Relaxed structures: Ge2BiSbTe5

Films of Ge2BiSbTe5 with (010) faces were cut to different thicknesses. Each has the bulk's composition, and bare surfaces. Indices refer to the conventional cell of the ordered crystal (Cm). The in-plane lattice was held at the bulk's, and all atoms relaxed.

Ge2BiSbTe5 (Cm), relaxed in PBE:
{"group": "Cm", "cell": {"a": 13.78, "b": 6.164, "c": 9.729, "beta": 133.95}, "sites": [["Bi", "2a", 0.1787, 0.5, 0.7906], ["Ge", "2a", 0.0781, 0, 0.3555], ["Ge", "2a", 0.4881, 0, 0.9747], ["Sb", "2a", 0.3183, 0, 0.2078], ["Te", "2a", 0.0067, 0, 0.0143], ["Te", "2a", 0.1022, 0.5, 0.4011], ["Te", "2a", 0.2223, 0, 0.824], ["Te", "2a", 0.3108, 0.5, 0.2195], ["Te", "2a", 0.3948, 0, 0.6126]]}

The (010) surface of Ge2BiSbTe5 (Cm), 6.2 Å film, relaxed in PBE:
18
Lattice="9.9233 -0.0013 0 -0.1621 9.7281 0 0 0 16.082" pbc="T T F"
Te 8.872 2.741 6.231
Te 0.927 6.838 6.499
Te 6.909 8.714 6.512
Te 3.123 0.878 6.562
Te 4.964 4.835 6.6
Bi 1.704 3.834 6.676
Sb 7.932 5.864 6.739
Ge 9.761 0.128 6.767
Ge 5.816 2.156 6.859
Ge 0.774 7.021 9.223
Sb 3.052 1 9.343
Ge 4.718 4.993 9.315
Bi 6.585 8.697 9.406
Te 8.003 5.741 9.52
Te -0.078 9.699 9.482
Te 5.969 1.973 9.583
Te 2.029 3.851 9.57
Te 3.829 7.605 9.851

The (010) surface of Ge2BiSbTe5 (Cm), 9.2 Å film, relaxed in PBE:
27
Lattice="9.9233 -0.0013 0 -0.1621 9.7281 0 0 0 19.1641" pbc="T T F"
Te 8.973 2.695 6.173
Bi 1.837 3.746 6.485
Te 7.062 8.778 6.478
Te 3.119 0.933 6.551
Sb 8.05 6.053 6.61
Ge 9.779 0.184 6.742
Te 4.958 4.798 6.68
Te 0.906 6.748 6.726
Ge 5.636 2.179 6.755
Sb 3.025 0.986 9.582
Te 6.003 1.964 9.582
Te 1.947 3.836 9.582
Ge 4.62 4.987 9.582
Te 7.897 5.673 9.582
Ge 0.575 6.908 9.582
Te 3.746 7.638 9.582
Bi 6.522 8.65 9.582
Te -0.074 9.686 9.582
Ge 9.779 0.184 12.422
Ge 5.636 2.179 12.409
Te 0.906 6.748 12.438
Te 4.958 4.798 12.485
Te 3.119 0.933 12.613
Sb 8.05 6.053 12.554
Bi 1.837 3.746 12.679
Te 7.062 8.778 12.686
Te 8.973 2.695 12.991

The (010) surface of Ge2BiSbTe5 (Cm), 12.3 Å film, relaxed in PBE:
36
Lattice="9.9233 -0.0013 0 -0.1621 9.7281 0 0 0 22.2461" pbc="T T F"
Te 8.89 2.701 6.16
Te 0.915 6.826 6.443
Te 6.951 8.722 6.384
Te 3.125 0.902 6.455
Te 4.961 4.821 6.535
Bi 1.693 3.83 6.566
Sb 7.942 5.933 6.637
Ge 9.774 0.113 6.705
Ge 5.77 2.172 6.797
Ge 0.748 6.998 9.219
Sb 3.053 0.986 9.273
Ge 4.744 5.017 9.286
Bi 6.569 8.695 9.344
Te 2.083 3.856 9.493
Te 7.994 5.734 9.453
Te -0.082 9.673 9.455
Te 5.955 1.968 9.552
Te 3.804 7.624 9.743
Te 8.847 2.759 12.503
Te 0.913 6.833 12.694
Te 3.113 0.87 12.793
Te 4.961 4.808 12.791
Te 6.963 8.719 12.753
Bi 1.689 3.831 12.902
Ge 9.787 0.152 12.96
Ge 5.79 2.133 13.027
Sb 7.933 5.85 12.973
Ge 0.728 7.037 15.449
Ge 4.732 4.978 15.541
Sb 3.061 1.069 15.609
Bi 6.574 8.694 15.68
Te -0.082 9.685 15.711
Te 5.958 1.961 15.803
Te 8.006 5.765 15.791
Te 2.071 3.858 15.862
Te 3.848 7.566 16.086
